Relaxed structures: MnPt3

The amount of Co in MnPt3 was varied, by putting it in place of one Mn atom in cells of 36 and 16 atoms. In each cell the atoms and the lattice relaxed.

Co substituting for Mn in MnPt3 (Pm-3m), 11.1% Co, spin-polarized, relaxed in PBEsol (our DFT code):
{"group": "R-3", "cell": {"a": 9.48, "c": 20.114}, "sites": [["Co", "3a", 0, 0, 0], ["Mn", "6c", 0, 0, 0.3332], ["Mn", "18f", 0.0005, 0.3344, 0.8887], ["Pt", "9e", 0, 0.5, 0], ["Pt", "18f", 0.0005, 0.1658, 0.1104], ["Pt", "18f", 0.0005, 0.1672, 0.778], ["Pt", "18f", 0.0009, 0.8336, 0.5556], ["Pt", "18f", 0.0018, 0.501, 0.6666]]}

Co substituting for Mn in MnPt3 (Pm-3m), 11.1% Co, spin-polarized, relaxed in r2SCAN (VASP):
{"group": "R-3", "cell": {"a": 9.574, "c": 20.315}, "sites": [["Co", "3a", 0, 0, 0], ["Mn", "6c", 0, 0, 0.3332], ["Mn", "18f", 0.0005, 0.3326, 0.222], ["Pt", "9e", 0, 0.5, 0], ["Pt", "18f", 0.0005, 0.1657, 0.1104], ["Pt", "18f", 0.0006, 0.1673, 0.778], ["Pt", "18f", 0.001, 0.8337, 0.5556], ["Pt", "18f", 0.0021, 0.5012, 0.6666]]}

Co substituting for Mn in MnPt3 (Pm-3m), 11.1% Co, spin-polarized, relaxed in HSE06 (our DFT code):
{"group": "R-3", "cell": {"a": 9.59, "c": 20.318}, "sites": [["Co", "3a", 0, 0, 0], ["Mn", "6c", 0, 0, 0.3332], ["Mn", "18f", 0.0005, 0.3344, 0.8887], ["Pt", "9e", 0, 0.5, 0], ["Pt", "18f", 0.0004, 0.1654, 0.1106], ["Pt", "18f", 0.0007, 0.1675, 0.7778], ["Pt", "18f", 0.0012, 0.8338, 0.5556], ["Pt", "18f", 0.0026, 0.5014, 0.6667]]}

Co substituting for Mn in MnPt3 (Pm-3m), 25% Co, spin-polarized, relaxed in PBEsol (our DFT code):
{"group": "Im-3m", "cell": {"a": 7.73}, "sites": [["Co", "2a", 0, 0, 0], ["Mn", "6b", 0, 0, 0.5], ["Pt", "24h", 0, 0.2489, 0.2489]]}

Co substituting for Mn in MnPt3 (Pm-3m), 25% Co, spin-polarized, relaxed in r2SCAN (VASP):
{"group": "Im-3m", "cell": {"a": 7.807}, "sites": [["Co", "2a", 0, 0, 0], ["Mn", "6b", 0, 0, 0.5], ["Pt", "24h", 0, 0.2489, 0.2489]]}

Co substituting for Mn in MnPt3 (Pm-3m), 25% Co, spin-polarized, relaxed in HSE06 (our DFT code):
{"group": "Im-3m", "cell": {"a": 7.822}, "sites": [["Co", "2a", 0, 0, 0], ["Mn", "6b", 0, 0, 0.5], ["Pt", "24h", 0, 0.2492, 0.2492]]}
